Relaxed structures: Ag2In2SeS3

In Ag2In2SeS3, a fraction x of the In atoms was replaced by Al. Every composition used one cell of 8 atoms with 2 of these sites, and the atoms and the lattice relaxed.

Ag2AlInSeS3 (P1), relaxed in PBEsol:
8
Lattice="-4.4381 1.126 5.1183 -4.4627 -5.1846 -0.0557 6.8316 -0.052 0.0696" pbc="T T T"
Ag -4.362 -5.069 -0.026
S 2.418 -0.432 0.748
Al -1.031 -3.684 1.308
S 1.116 -4.122 1.892
In -4.447 -2.055 2.515
S -2.102 -2.681 3.043
Ag -1.152 -0.483 3.801
Se -5.56 -1.02 4.59

Ag2AlInSeS3 (P1), relaxed in r2SCAN:
8
Lattice="-4.4123 1.1891 5.1596 -4.4405 -5.2221 -0.1151 6.8468 -0.0946 0.1265" pbc="T T T"
Ag -4.34 -5.101 -0.092
S 2.448 -0.435 0.817
Al -0.999 -3.717 1.303
S 1.139 -4.138 1.911
In -4.425 -2.044 2.505
S -2.081 -2.699 3.013
Ag -1.118 -0.468 3.857
Se -5.506 -1.02 4.606
